Relaxed structures: NiP2

The crystal structure of NiP2 was changed from pyrite to Pnnm, C2/c or P21/c. The composition was held, and the atoms and the lattice relaxed within each structure's symmetry.

NiP2 (Pnnm), relaxed in LDA (GPAW):
{"group": "Pnnm", "cell": {"a": 4.297, "b": 5.383, "c": 3.419}, "sites": [["Ni", "2a", 0, 0, 0], ["P", "4g", 0.2026, 0.3763, 0]]}

NiP2 (C2/c), relaxed in LDA (GPAW):
{"group": "C2/c", "cell": {"a": 6.276, "b": 5.529, "c": 5.54, "beta": 119.61}, "sites": [["Ni", "4d", 0.25, 0.25, 0.5], ["P", "8f", 0.2015, 0.1128, 0.835]]}

NiP2 (P21/c), relaxed in r2SCAN (VASP):
{"group": "P2_1/c", "cell": {"a": 6.016, "b": 4.42, "c": 7.134, "beta": 117.97}, "sites": [["Ni", "4e", 0.1117, 0.5242, 0.8832], ["P", "4e", 0.2385, 0.2163, 0.1722], ["P", "4e", 0.4003, 0.6439, 0.5608]]}

NiP2 (P21/c), relaxed in PBEsol (VASP):
{"group": "P2_1/c", "cell": {"a": 6.01, "b": 4.403, "c": 7.058, "beta": 118.43}, "sites": [["Ni", "4e", 0.1059, 0.5198, 0.8777], ["P", "4e", 0.2371, 0.2155, 0.1685], ["P", "4e", 0.3973, 0.6493, 0.5568]]}

NiP2 (P21/c), relaxed in LDA (GPAW):
{"group": "P2_1/c", "cell": {"a": 5.97, "b": 4.367, "c": 7.017, "beta": 118.34}, "sites": [["Ni", "4e", 0.1058, 0.5197, 0.8781], ["P", "4e", 0.236, 0.2156, 0.1686], ["P", "4e", 0.3969, 0.6506, 0.5566]]}
